Relaxed structures: TiVO4

In TiVO4, a fraction x of the Ti atoms was replaced by Hf. Every composition used one cell of 12 atoms with 2 of these sites, and the atoms and the lattice relaxed.

HfTiV2O8 (Pm), spin-polarized, relaxed in PBE (Quantum ESPRESSO):
{"group": "Pm", "cell": {"a": 6.02, "b": 3.781, "c": 9.125, "beta": 91.96}, "sites": [["Hf", "1b", 0.4899, 0.5, 0.1375], ["O", "1a", 0.2578, 0, 0.7475], ["O", "1a", 0.4236, 0, 0.0667], ["O", "1a", 0.7546, 0, 0.7285], ["O", "1a", 0.9684, 0, 0.4257], ["O", "1b", 0.0246, 0.5, 0.5852], ["O", "1b", 0.2526, 0.5, 0.2892], ["O", "1b", 0.5548, 0.5, 0.9099], ["O", "1b", 0.7661, 0.5, 0.2471], ["Ti", "1a", 0.5069, 0, 0.8524], ["V", "1a", 0.9964, 0, 0.6334], ["V", "1b", 0.0043, 0.5, 0.3768]]}
